Relaxed structures: In3Al2GaP6

In In3Al2GaP6, every P atom was replaced by N or Sb. Each began in the structure of In3Al2GaP6, and the atoms and the lattice relaxed within its symmetry.

In3Al2GaP6 (C2/m), relaxed in BLYP (VASP):
{"group": "C2/m", "cell": {"a": 6.741, "b": 11.542, "c": 6.663, "beta": 109.58}, "sites": [["Al", "4h", 0, 0.3332, 0.5], ["Ga", "2c", 0, 0, 0.5], ["In", "2b", 0, 0.5, 0], ["In", "4g", 0, 0.1659, 0], ["P", "4i", 0.2214, 0.5, 0.726], ["P", "8j", 0.2337, 0.1706, 0.717]]}

In3Al2GaP6 (C2/m), relaxed in HISS (our DFT code):
{"group": "C2/m", "cell": {"a": 6.449, "b": 11.18, "c": 6.434, "beta": 109.74}, "sites": [["Al", "4h", 0, 0.3324, 0.5], ["Ga", "2c", 0, 0, 0.5], ["In", "2b", 0, 0.5, 0], ["In", "4g", 0, 0.1655, 0], ["P", "4i", 0.243, 0, 0.2802], ["P", "8j", 0.2384, 0.3312, 0.2717]]}

In3Al2GaN6 (C2/m), relaxed in PBEsol (our DFT code):
{"group": "C2/m", "cell": {"a": 5.364, "b": 9.286, "c": 5.414, "beta": 109.32}, "sites": [["Al", "4h", 0, 0.3326, 0.5], ["Ga", "2c", 0, 0, 0.5], ["In", "2b", 0, 0.5, 0], ["In", "4g", 0, 0.1659, 0], ["N", "4i", 0.2338, 0.5, 0.7209], ["N", "8j", 0.2428, 0.1696, 0.7193]]}

In3Al2GaN6 (C2/m), relaxed in r2SCAN (our DFT code):
{"group": "C2/m", "cell": {"a": 5.365, "b": 9.289, "c": 5.417, "beta": 109.31}, "sites": [["Al", "4h", 0, 0.3326, 0.5], ["Ga", "2c", 0, 0, 0.5], ["In", "2b", 0, 0.5, 0], ["In", "4g", 0, 0.166, 0], ["N", "4i", 0.234, 0.5, 0.7216], ["N", "8j", 0.243, 0.1697, 0.7198]]}

In3Al2GaN6 (C2/m), relaxed in HSE06 (our DFT code):
{"group": "C2/m", "cell": {"a": 5.351, "b": 9.265, "c": 5.397, "beta": 109.33}, "sites": [["Al", "4h", 0, 0.3327, 0.5], ["Ga", "2c", 0, 0, 0.5], ["In", "2b", 0, 0.5, 0], ["In", "4g", 0, 0.1662, 0], ["N", "4i", 0.2346, 0.5, 0.7225], ["N", "8j", 0.2432, 0.1696, 0.7206]]}

In3Al2GaN6 (C2/m), relaxed in HISS (our DFT code):
{"group": "C2/m", "cell": {"a": 5.317, "b": 9.206, "c": 5.361, "beta": 109.33}, "sites": [["Al", "4h", 0, 0.3327, 0.5], ["Ga", "2c", 0, 0, 0.5], ["In", "2b", 0, 0.5, 0], ["In", "4g", 0, 0.1662, 0], ["N", "4i", 0.2355, 0.5, 0.7238], ["N", "8j", 0.2432, 0.1693, 0.7219]]}

In3Al2GaSb6 (C2/m), unstable to distortion according to a learned potential, relaxed in BLYP (VASP):
{"group": "C2/m", "cell": {"a": 7.403, "b": 12.771, "c": 7.77, "beta": 108.45}, "sites": [["Al", "4h", 0, 0.3323, 0.5], ["Ga", "2c", 0, 0, 0.5], ["In", "2b", 0, 0.5, 0], ["In", "4g", 0, 0.1658, 0], ["Sb", "4i", 0.234, 0.5, 0.7238], ["Sb", "8j", 0.245, 0.1704, 0.7199]]}

In3Al2GaSb6 (C2/m), unstable to distortion according to a learned potential, relaxed in r2SCAN (our DFT code):
{"group": "C2/m", "cell": {"a": 7.138, "b": 12.357, "c": 7.426, "beta": 108.63}, "sites": [["Al", "4h", 0, 0.3331, 0.5], ["Ga", "2c", 0, 0, 0.5], ["In", "2b", 0, 0.5, 0], ["In", "4g", 0, 0.1661, 0], ["Sb", "4i", 0.24, 0.5, 0.7267], ["Sb", "8j", 0.2441, 0.1683, 0.7261]]}

In3Al2GaSb6 (C2/m), unstable to distortion according to a learned potential, relaxed in HSE06 (our DFT code):
{"group": "C2/m", "cell": {"a": 7.08, "b": 12.275, "c": 7.47, "beta": 108.44}, "sites": [["Al", "4h", 0, 0.333, 0.5], ["Ga", "2c", 0, 0, 0.5], ["In", "2b", 0, 0.5, 0], ["In", "4g", 0, 0.166, 0], ["Sb", "4i", 0.2391, 0.5, 0.7263], ["Sb", "8j", 0.244, 0.1685, 0.7249]]}

In3Al2GaSb6 (C2/m), unstable to distortion according to a learned potential, relaxed in HISS (our DFT code):
{"group": "C2/m", "cell": {"a": 7.061, "b": 12.272, "c": 7.418, "beta": 108.62}, "sites": [["Al", "4h", 0, 0.3331, 0.5], ["Ga", "2c", 0, 0, 0.5], ["In", "2b", 0, 0.5, 0], ["In", "4g", 0, 0.1661, 0], ["Sb", "4i", 0.2398, 0.5, 0.7274], ["Sb", "8j", 0.2442, 0.1683, 0.7258]]}
